Relaxed structures: YRu3Si2

In YRu3Si2, every Y atom was replaced by Li, Na or Ag. Each began in the structure of YRu3Si2, and the atoms and the lattice relaxed within its symmetry.

NaRu3Si2 (P6/mmm), spin-polarized, unstable to distortion according to a learned potential, relaxed in PBEsol (GPAW):
{"group": "P6/mmm", "cell": {"a": 5.466, "c": 3.673}, "sites": [["Na", "1a", 0, 0, 0], ["Ru", "3g", 0, 0.5, 0.5], ["Si", "2c", "1/3", "2/3", 0]]}

LiRu3Si2 (P6/mmm), held on the lattice of YRu3Si2, spin-polarized, relaxed in PBEsol (GPAW):
{"group": "P6/mmm", "cell": {"a": 5.487, "c": 3.625}, "sites": [["Li", "1a", 0, 0, 0], ["Ru", "3g", 0, 0.5, 0.5], ["Si", "2c", "1/3", "2/3", 0]]}
